Relaxed structures: WMo3S6Se2

One point defect at a time was put into WMo3S6Se2: S vacancy (site 3 of 6); S vacancy (site 5 of 6). The perfect cell has 24 atoms. Its lattice was held, and the atoms relaxed.

WMo3S6Se2 (Cm), relaxed in PBE+D3(BJ) (GPAW):
{"group": "Cm", "cell": {"a": 25.162, "b": 3.182, "c": 5.505, "beta": 102.21}, "sites": [["Mo", "2a", 0.1279, 0.5, 0.2962], ["Mo", "2a", 0.128, 0, 0.8019], ["Mo", "2a", 0.3721, 0, 0.6975], ["S", "2a", 0.0646, 0.5, 0.9038], ["S", "2a", 0.1903, 0, 0.5261], ["S", "2a", 0.1916, 0.5, 0.0268], ["S", "2a", 0.3082, 0.5, 0.4732], ["S", "2a", 0.3094, 0, 0.9737], ["S", "2a", 0.4356, 0.5, 0.5962], ["Se", "2a", 0.0581, 0, 0.3993], ["Se", "2a", 0.442, 0, 0.1005], ["W", "2a", 0.372, 0.5, 0.2049]]}

A neutral S vacancy (site 3 of 6) in WMo3S6Se2 (Cm), 24-atom cell, relaxed in PBE+D3(BJ) (GPAW):
23
Lattice="-1.1332 3.1816 5.3871 1.1332 3.1816 -5.3871 -11.4857 -1.5908 -5.134" pbc="T T T"
W -7.634 1.59 -8.106
S -9.537 1.591 -6.649
S -6.469 1.591 -6.009
Mo -8.191 0 -5.452
Mo -8.191 3.181 -5.452
S -3.837 3.189 -4.51
Se -10.257 0.001 -4.001
Se -10.258 3.181 -4.002
Se -0.678 3.161 -3.817
S -7.065 -0.002 -3.319
S -7.065 3.184 -3.319
W -8.764 1.591 -2.718
Mo -2.731 3.201 -2.364
S -4.44 1.591 -1.805
S -10.668 1.591 -1.263
S -1.393 1.591 -1.211
S -1.408 4.772 -1.186
S -7.603 1.591 -0.618
Mo -3.285 1.591 0.284
Mo -3.276 4.773 0.26
S -4.97 3.174 0.877
Se -1.812 3.203 1.571
Mo -3.865 3.162 3.023

A neutral S vacancy (site 5 of 6) in WMo3S6Se2 (Cm), 24-atom cell, relaxed in PBE+D3(BJ) (GPAW):
23
Lattice="-1.1332 3.1816 5.3871 1.1332 3.1816 -5.3871 -11.4857 -1.5908 -5.134" pbc="T T T"
W -7.643 1.591 -8.125
S -9.544 1.591 -6.667
S -6.48 1.592 -6.024
Mo -8.2 0 -5.471
Mo -8.202 3.182 -5.469
S -3.833 3.211 -4.467
Se -10.268 0 -4.024
Se -10.268 3.181 -4.017
Se -0.662 3.174 -3.818
S -7.076 0 -3.338
S -7.077 3.181 -3.337
W -8.777 1.59 -2.737
Mo -2.725 3.155 -2.34
S -4.426 1.591 -1.801
S -4.417 4.772 -1.834
S -10.678 1.591 -1.28
S -1.389 4.773 -1.149
S -7.613 1.59 -0.637
Mo -3.274 1.591 0.267
Mo -3.28 4.773 0.306
S -4.967 3.152 0.92
Se -1.795 3.189 1.569
Mo -3.859 3.209 3.047
